Relaxed structures: SnSb2O6

In SnSb2O6, every Sn atom was replaced by Ge or Pb. Each began in the structure of SnSb2O6, and the atoms and the lattice relaxed within its symmetry.

SnSb2O6 (R3), relaxed in PBEsol:
{"group": "R3", "cell": {"a": 5.641, "c": 14.729}, "sites": [["O", "9b", 0.0269, 0.7482, 0.6097], ["O", "9b", 0.0437, 0.289, 0.4303], ["Sb", "3a", 0, 0, 0.3093], ["Sb", "3a", 0, 0, 0.5202], ["Sn", "3a", 0, 0, 0.7166]]}

GeSb2O6 (R3), held on the lattice of SnSb2O6, relaxed in PBEsol:
{"group": "R3", "cell": {"a": 5.642, "c": 14.729}, "sites": [["Ge", "3a", 0, 0, 0.2928], ["O", "9b", 0.0961, 0.7035, 0.0522], ["O", "9b", 0.1119, 0.3603, 0.2394], ["Sb", "3a", 0, 0, 0.4798], ["Sb", "3a", 0, 0, 0.6866]]}
